Computed properties of BaNiGe2 (Cmcm)

BaNiGe2 was derived from CaNiGe2 (Cmcm) by replacing Ca by Ba.

We optimised the atoms and lattice with plane-wave r2SCAN, keeping the symmetry. For comparison we relaxed it with the hybrid HSE06, PBEsol and the machine-learned potential MACE-MPA-0.

Computing times, on virtual CPUs of a shared AMD EPYC server
Method | k-points | One run
r2SCAN | 10×9×9 | 3.4 min on 1 CPU
PBEsol | 10×9×9 | 1.8 min on 1 CPU
r2SCAN+rVV10 | 10×9×9 | 1.7 min on 1 CPU
HSE06 | 8×7×7 | 53 s on 12 CPUs
MACE-MPA-0 | n/a | under 1 s on 1 CPU
One run is the wall time to compute the 8-atom cell from scratch, at fixed geometry with those k-points, plus any analysis of its bands, orbitals and charges, which differs between methods.

The properties listed below are for a state with no moment on Ni. HSE06 tends to make a metal's bands too wide and its moments too large, so a GGA is often nearer to measurement. The density of states is a broadened average over interpolated bands, and can be 20% or more from the value at the Fermi level itself.

The crystal is orthorhombic, Cmcm (No. 63), with a = 4.652 Å, b = 17.541 Å, c = 4.267 Å. Its sites are Ba 4c (0, 0.1079, 3/4); Ni 4c (0, 0.6838, 1/4); Ge 4c (0, 0.5431, 1/4), 4c (0, 0.2524, 1/4).

At 0 K, PBEsol finds no imaginary vibration at the zone centre.

Property | Method and value
Formation energy (eV/atom) | r2SCAN gives −0.466, HSE06 gives −0.443, PBEsol gives −0.505, MACE-MPA-0 gives −0.449
Volume per atom (Å³) | r2SCAN gives 21.76, HSE06 gives 21.59, PBEsol gives 20.98, MACE-MPA-0 gives 22.23
Bulk modulus (GPa) | r2SCAN gives 69, PBEsol gives 73, MACE-MPA-0 gives 57
Density of states at E_F (states/eV per atom) | r2SCAN gives 0.61, HSE06 gives 0.46, PBEsol gives 0.65
Shear modulus (GPa) | r2SCAN gives 36, PBEsol gives 37, MACE-MPA-0 gives 30
Debye temperature from elasticity (K) | r2SCAN gives 278, PBEsol gives 282, MACE-MPA-0 gives 255
Highest phonon at Γ (cm⁻¹) | HSE06 gives 225, PBEsol gives 226, MACE-MPA-0 gives 190

It has no band gap in r2SCAN, and the states at the Fermi level are mainly Ge p and Ni d. It has none in HSE06 either.